Relaxed structures: BaPd2Ga

Films of BaPd2Ga with (11-20) faces were cut to different thicknesses. Each has the bulk's composition, and bare surfaces. Indices refer to the conventional cell of the ordered crystal (R-3m). The in-plane lattice was held at the bulk's, and all atoms relaxed.

BaPd2Ga (R-3m), relaxed in r2SCAN+SOC:
{"group": "R-3m", "cell": {"a": 4.418, "c": 16.769}, "sites": [["Ba", "3a", 0, 0, 0], ["Ga", "3b", 0, 0, 0.5], ["Pd", "6c", 0, 0, 0.1963]]}

The (11-20) surface of BaPd2Ga (R-3m), 4.4 Å film, relaxed in r2SCAN:
8
Lattice="7.568 -0.0379 0 -2.3791 5.6646 0 0 0 15.1909" pbc="T T F"
Pd 5.025 0.626 6.436
Ba 2.594 2.813 6.364
Pd 0.164 5.001 6.436
Ga -1.19 2.832 6.709
Ga 3.784 -0.019 8.481
Ba 0 0 8.826
Pd 5.138 2.15 8.755
Pd 0.051 3.477 8.755

The (11-20) surface of BaPd2Ga (R-3m), 4.4 Å film, relaxed in PBEsol:
8
Lattice="7.4633 0 0 -2.3182 5.5792 0 0 0 15.1909" pbc="T T F"
Ba 2.573 2.79 6.412
Pd 4.963 0.63 6.452
Pd 0.182 4.949 6.452
Ga -1.159 2.79 6.68
Ga 3.732 0 8.511
Pd 5.073 2.16 8.739
Pd 0.072 3.419 8.739
Ba 0 0 8.778

The (11-20) surface of BaPd2Ga (R-3m), 4.4 Å film, relaxed in r2SCAN+SOC:
8
Lattice="7.5679 -0.0394 0 -2.3802 5.6648 0 0 0 15.1909" pbc="T T F"
Pd 5.022 0.627 6.435
Ba 2.594 2.813 6.368
Pd 0.166 4.999 6.435
Ga -1.19 2.832 6.708
Ga 3.784 -0.02 8.483
Ba 0 0 8.823
Pd 5.14 2.146 8.755
Pd 0.048 3.479 8.755

The (11-20) surface of BaPd2Ga (R-3m), 6.6 Å film, relaxed in r2SCAN:
12
Lattice="7.568 -0.0379 0 -2.3791 5.6646 0 0 0 17.3817" pbc="T T F"
Ba 2.594 2.813 6.274
Pd 4.954 0.683 6.565
Ga -1.19 2.832 6.631
Pd 0.235 4.944 6.565
Ba 0 0 8.691
Ga 3.784 -0.019 8.691
Pd 5.001 2.36 8.691
Pd 0.188 3.266 8.691
Pd 4.954 0.683 10.816
Ga -1.19 2.832 10.75
Pd 0.235 4.944 10.816
Ba 2.594 2.813 11.108

The (11-20) surface of BaPd2Ga (R-3m), 6.6 Å film, relaxed in PBEsol:
12
Lattice="7.4633 0 0 -2.3182 5.5792 0 0 0 17.3817" pbc="T T F"
Ba 2.573 2.79 6.305
Pd 4.894 0.695 6.574
Ga -1.159 2.79 6.629
Pd 0.251 4.884 6.574
Ba 0 0 8.691
Ga 3.732 0 8.691
Pd 4.927 2.37 8.691
Pd 0.218 3.209 8.691
Pd 4.894 0.695 10.808
Ga -1.159 2.79 10.753
Pd 0.251 4.884 10.808
Ba 2.573 2.79 11.077

The (11-20) surface of BaPd2Ga (R-3m), 6.6 Å film, relaxed in r2SCAN+SOC:
12
Lattice="7.5679 -0.0394 0 -2.3802 5.6648 0 0 0 17.3817" pbc="T T F"
Ba 2.594 2.813 6.275
Pd 4.953 0.682 6.565
Ga -1.19 2.832 6.63
Pd 0.235 4.943 6.565
Ba 0 0 8.691
Ga 3.784 -0.02 8.691
Pd 5.003 2.357 8.691
Pd 0.185 3.268 8.691
Pd 4.953 0.682 10.817
Ga -1.19 2.832 10.752
Pd 0.235 4.943 10.817
Ba 2.594 2.813 11.107

The (11-20) surface of BaPd2Ga (R-3m), 8.8 Å film, relaxed in r2SCAN:
16
Lattice="7.568 -0.0379 0 -2.3791 5.6646 0 0 0 19.5726" pbc="T T F"
Ba 2.594 2.813 6.225
Pd 4.937 0.722 6.557
Ga -1.19 2.832 6.648
Pd 0.252 4.904 6.557
Ba 0 0 8.579
Ga 3.784 -0.019 8.678
Pd 5.072 2.289 8.763
Pd 0.117 3.337 8.763
Pd 5.09 0.486 10.81
Pd 0.099 5.141 10.81
Ga -1.19 2.832 10.895
Ba 2.594 2.813 10.993
Ga 3.784 -0.019 12.925
Pd 5.225 2.053 13.015
Pd -0.036 3.574 13.015
Ba 0 0 13.347

The (11-20) surface of BaPd2Ga (R-3m), 8.8 Å film, relaxed in PBEsol:
16
Lattice="7.4633 0 0 -2.3182 5.5792 0 0 0 19.5726" pbc="T T F"
Ba 2.573 2.79 6.28
Pd 4.881 0.726 6.573
Ga -1.159 2.79 6.645
Pd 0.264 4.853 6.573
Ba 0 0 8.584
Ga 3.732 0 8.689
Pd 5.002 2.293 8.764
Pd 0.143 3.286 8.764
Pd 5.034 0.497 10.808
Pd 0.112 5.083 10.808
Ga -1.159 2.79 10.884
Ba 2.573 2.79 10.989
Ga 3.732 0 12.927
Pd 5.155 2.064 13
Pd -0.01 3.516 13
Ba 0 0 13.293

The (11-20) surface of BaPd2Ga (R-3m), 8.8 Å film, relaxed in r2SCAN+SOC:
16
Lattice="7.5679 -0.0394 0 -2.3802 5.6648 0 0 0 19.5726" pbc="T T F"
Ba 2.594 2.813 6.226
Pd 4.936 0.722 6.558
Ga -1.19 2.832 6.647
Pd 0.251 4.904 6.558
Ba 0 0 8.579
Ga 3.784 -0.02 8.679
Pd 5.073 2.287 8.762
Pd 0.115 3.338 8.762
Pd 5.089 0.486 10.81
Pd 0.099 5.139 10.81
Ga -1.19 2.832 10.894
Ba 2.594 2.813 10.994
Ga 3.784 -0.02 12.925
Pd 5.225 2.052 13.015
Pd -0.038 3.574 13.015
Ba 0 0 13.346
